Relaxed structures: ZnSb2O4

In ZnSb2O4, one Sb atom in 8 was replaced by Sn or Pb. All runs used one cell of 28 atoms, in which the atoms and the lattice relaxed.

ZnSb2O4 (P42/mbc), relaxed in PBEsol (VASP):
{"group": "P4_2/mbc", "cell": {"a": 8.429, "c": 6.0}, "sites": [["O", "8g", 0.1781, 0.6781, 0.25], ["O", "8h", 0.0917, 0.3545, 0.5], ["Sb", "8h", 0.1633, 0.1749, 0], ["Zn", "4d", 0, 0.5, 0.25]]}

ZnSb2O4 (P42/mbc), relaxed in RPBE (SIESTA):
{"group": "P4_2/mbc", "cell": {"a": 8.827, "c": 6.233}, "sites": [["O", "8g", 0.1806, 0.6806, 0.25], ["O", "8h", 0.09, 0.3614, 0.5], ["Sb", "8h", 0.1636, 0.1828, 0], ["Zn", "4d", 0, 0.5, 0.25]]}

Sn substituting for Sb in ZnSb2O4 (P42/mbc), 1 in 8, spin-polarized, relaxed in PBEsol (VASP):
28
Lattice="0 0 6.0888 8.8927 -0.0202 0 -0.0231 7.8136 0" pbc="T T T"
O 5.803 0.626 0
Sb 1.666 1.249 0
Sb 6.157 2.647 0
O 1.295 3.233 0
O 7.62 4.534 0
Sb 2.78 5.167 0
Sn 7.105 6.549 0
O 3.159 7.163 0
O 2.96 1.499 1.525
O 7.428 2.377 1.532
Zn 0.005 3.916 1.537
O 1.472 5.413 1.513
O 5.861 6.292 1.589
Zn 4.411 7.79 1.556
O 5.297 1.148 3.044
Sb 7.25 1.05 3.044
O 0.87 2.77 3.044
Sb 2.822 2.815 3.044
Sb 6.078 4.955 3.044
O 8.037 5.052 3.044
Sb 1.551 6.721 3.044
O 3.497 6.689 3.044
O 5.861 6.292 4.5
Zn 4.411 7.79 4.532
O 2.96 1.499 4.564
O 7.428 2.377 4.557
Zn 0.005 3.916 4.552
O 1.472 5.413 4.576

Sn substituting for Sb in ZnSb2O4 (P42/mbc), 1 in 8, spin-polarized, relaxed in RPBE (SIESTA):
28
Lattice="0 0 6.3104 9.2887 0.008 0 0.0016 8.21 0" pbc="T T T"
O 6.017 0.637 0
Sb 1.744 1.43 0
Sb 6.453 2.676 0
O 1.314 3.434 0
O 8.025 4.775 0
Sb 2.911 5.533 0
Sn 7.421 6.8 0
O 3.382 7.542 0
O 3.091 1.607 1.578
O 7.773 2.478 1.582
Zn 0.013 4.129 1.589
O 1.561 5.725 1.572
Zn 4.633 8.198 1.605
O 6.147 6.62 1.65
Sb 7.521 1.119 3.155
O 5.521 1.175 3.155
O 0.909 2.979 3.155
Sb 2.906 2.965 3.155
Sb 6.397 5.241 3.155
O 8.403 5.274 3.155
Sb 1.713 7.076 3.155
O 3.705 7.083 3.155
O 3.091 1.607 4.732
O 7.773 2.478 4.729
Zn 0.013 4.129 4.722
O 1.561 5.725 4.738
O 6.147 6.62 4.66
Zn 4.633 8.198 4.705

Pb substituting for Sb in ZnSb2O4 (P42/mbc), 1 in 8, spin-polarized, relaxed in PBEsol (VASP):
28
Lattice="0 0 6.1291 8.7938 0.0013 0 -0.0027 7.9069 0" pbc="T T T"
O 5.553 0.853 0
Sb 1.597 1.275 0
Sb 6.165 2.76 0
O 1.298 3.27 0
O 7.5 4.437 0
Sb 2.755 5.209 0
Pb 7.416 6.752 0
O 3.109 7.186 0
O 2.866 1.449 1.544
O 1.455 5.438 1.516
Zn 4.379 7.902 1.529
O 7.354 2.342 1.551
Zn 8.79 3.906 1.578
O 5.918 6.578 1.626
Sb 7.084 1.026 3.065
O 5.144 1.228 3.065
O 0.893 2.818 3.065
Sb 2.85 2.766 3.065
O 7.956 5.099 3.065
Sb 5.979 5.231 3.065
Sb 1.547 6.738 3.065
O 3.495 6.748 3.065
O 5.918 6.578 4.503
O 2.866 1.449 4.585
O 7.354 2.342 4.578
Zn 8.79 3.906 4.551
O 1.455 5.438 4.613
Zn 4.379 7.902 4.6
